Orthorhombic La6LuSc from first principles

This crystal was derived from La3Sc (Imm2; itself made from La by substitution) by making a 1 + 1 superlattice of Sc and Lu (001) planes ({10-10} on the underlying hexagonal axes).

Our DFT code relaxed the cell in r2SCAN, with our DFT code's soft PAW datasets, plane waves to 500 eV, Gaussian smearing of 0.1 eV. A copy was also relaxed with PBEsol (our DFT code) and the machine-learned potential MACE-MPA-0.

Computing times, on virtual CPUs of a shared Intel Xeon (Granite Rapids) server
Method | k-points | One run
r2SCAN (our DFT code) | 11×6×4 | 2.9 min on 6 CPUs
r2SCAN (VASP) | 11×6×4 | not given
PBEsol (our DFT code) | 11×6×4 | 2.2 min on 4 CPUs
r2SCAN+SOC (our DFT code) | 11×6×4 | 20 min on 8 CPUs
MACE-MPA-0 | n/a | under 1 s on 1 CPU
One run is the wall time to compute the 8-atom cell from scratch, at fixed geometry with those k-points, plus any analysis of its bands, orbitals and charges, which differs between methods.

The density of states is a broadened average over interpolated bands, and can be 20% or more from the value at the Fermi level itself. The k-mesh alone can make changes of about 3% in the density of states, so its trend here is hardly resolved.

Property | r2SCAN | PBEsol | MACE-MPA-0
Formation energy (eV/atom) | 0.051 | 0.059 | 0.047
Volume per atom (Å³) | 35.07 | 32.31 | 34.48
Bulk modulus (GPa) | n/a | n/a | 32
Density of states within 0.4 eV of E_F (states/eV per atom) | 1.57 | 1.63 | n/a

It has no band gap in r2SCAN.

At 0 K, MACE-MPA-0 finds no imaginary vibration in a supercell of 64 atoms. In r2SCAN it is unstable against its elements.

The crystal is orthorhombic (Pmm2). Its primitive cell in extended XYZ format, in Å:
8
Lattice="0 3.7446 0 0 0 6.3541 11.7922 0 0" pbc="T T T"
Lu 0 0 2.108
Sc 5.896 1.872 5.291
La 2.845 1.872 1.066
La 8.658 0 4.29
La 5.896 0 2.043
La 0 1.872 5.261
La 8.947 1.872 1.066
La 3.134 0 4.29